Relaxed structures: BiNiO3

In BiNiO3, every Bi atom was replaced by Sc, As or Sb. Each began in the structure of BiNiO3, and the atoms and the lattice relaxed within its symmetry.

BiNiO3 (Pnma), unstable to distortion according to a learned potential, relaxed in r2SCAN (VASP) (doubtful: a missing or small moment may come from starting with too little spin, or none):
{"group": "Pnma", "cell": {"a": 5.487, "b": 7.561, "c": 5.35}, "sites": [["Bi", "4c", 0.0538, 0.75, 0.5067], ["Ni", "4a", 0, 0, 0], ["O", "4c", 0.0203, 0.25, 0.9233], ["O", "8d", 0.2096, 0.0366, 0.2926]]}

BiNiO3 (Pnma), unstable to distortion according to a learned potential, relaxed in PBEsol (VASP):
{"group": "Pnma", "cell": {"a": 5.494, "b": 7.515, "c": 5.324}, "sites": [["Bi", "4c", 0.056, 0.75, 0.5088], ["Ni", "4a", 0, 0, 0], ["O", "4c", 0.0212, 0.25, 0.9191], ["O", "8d", 0.2072, 0.0381, 0.2957]]}

ScNiO3 (Pnma), spin-polarized, relaxed in PBEsol (VASP):
{"group": "Pnma", "cell": {"a": 5.329, "b": 7.177, "c": 4.91}, "sites": [["Ni", "4a", 0, 0, 0], ["O", "4c", 0.0493, 0.25, 0.8672], ["O", "8d", 0.1904, 0.0653, 0.3139], ["Sc", "4c", 0.085, 0.75, 0.5307]]}

AsNiO3 (Pnma), spin-polarized, not the ground state, relaxed in PBEsol (VASP) (doubtful):
{"group": "Pnma", "cell": {"a": 5.564, "b": 7.201, "c": 4.948}, "sites": [["As", "4c", 0.0035, 0.75, 0.5133], ["Ni", "4a", 0, 0, 0], ["O", "4c", 0.061, 0.25, 0.8509], ["O", "8d", 0.1902, 0.0633, 0.356]]}

SbNiO3 (Pnma), spin-polarized, not the ground state, unstable to distortion according to a learned potential, relaxed in PBEsol (VASP) (doubtful):
{"group": "Pnma", "cell": {"a": 5.643, "b": 7.221, "c": 5.205}, "sites": [["Ni", "4a", 0, 0, 0], ["O", "4c", 0.049, 0.25, 0.8726], ["O", "8d", 0.1907, 0.0497, 0.3478], ["Sb", "4c", 0.0542, 0.75, 0.5086]]}
